Triclinic MoW8Ir3Pt3Al9 from first principles

MoW8Ir3Pt3Al9 was derived from Mo3IrPtAl3 (R3; itself made from Mo3Ir by substitution) by rearranging the Ir and Pt atoms into a pattern of space group P3, then replacing 88.9% of the Mo by W in an ordered pattern.

Method
Structure relaxed by r2SCAN in our DFT code. Relaxed separately: the machine-learned potential PET-OMAD-S.

Computing times, on virtual CPUs of a shared AMD EPYC server
Method | k-points | One run
r2SCAN (our DFT code) | 6×6×4 | 2.4 min on 6 CPUs
r2SCAN (VASP) | 6×6×4 | not given
r2SCAN+SOC (our DFT code) | 6×6×4 | 3.3 min on 12 CPUs
HSE06 (our DFT code) | 6×6×4 | 2.9 min on 16 CPUs
PET-OMAD-S | n/a | under 1 s on 1 CPU
One run is the wall time to compute the 24-atom cell from scratch, at fixed geometry with those k-points, plus any analysis of its bands, orbitals and charges, which differs between methods.

The density of states is a broadened average over interpolated bands, and can be 20% or more from the value at the Fermi level itself.

Structure
The crystal is triclinic (P1). Its primitive cell in extended XYZ format, in Å:
24
Lattice="-3.4943 6.0271 0.0056 3.487 6.0229 0.0057 -0.0001 -0.0085 -8.6286" pbc="T T T"
Al 2.507 7.589 -6.356
Al -0.821 5.639 -0.758
Al -0.809 9.547 -3.581
Al -0.8 10.461 -6.37
Al -0.973 2.477 -0.793
Al -0.87 6.547 -3.587
Al -1.667 6.088 -6.374
Al 1.878 3.949 -0.777
Al 1.747 8.038 -3.582
W 0.841 2.579 -4.995
W 1.046 6.331 -7.911
W -2.527 4.556 -2.167
W 0.875 5.428 -5.001
W 1.014 9.73 -7.89
W 0.865 1.577 -2.176
W -2.004 8.041 -7.882
W 1.719 5.976 -2.176
Mo -1.667 4.055 -4.989
Ir -3.462 6.036 0.005
Ir 0.028 4.022 -2.78
Ir 0.028 4.03 -7.222
Pt -0.013 8.019 -5.801
Pt -0.003 0.028 -4.371
Pt 0.006 8.035 -1.332

Properties
Method | Formation energy (eV/atom) | Volume per atom (Å³) | Bulk modulus (GPa) | Density of states within 0.4 eV of E_F (states/eV per atom)
r2SCAN | −0.153 | 15.12 | n/a | 0.68
PET-OMAD-S | −0.172 | 14.89 | 223 | n/a

It has no band gap in r2SCAN.

Stability
At 0 K, PET-OMAD-S finds no imaginary vibration at the zone centre.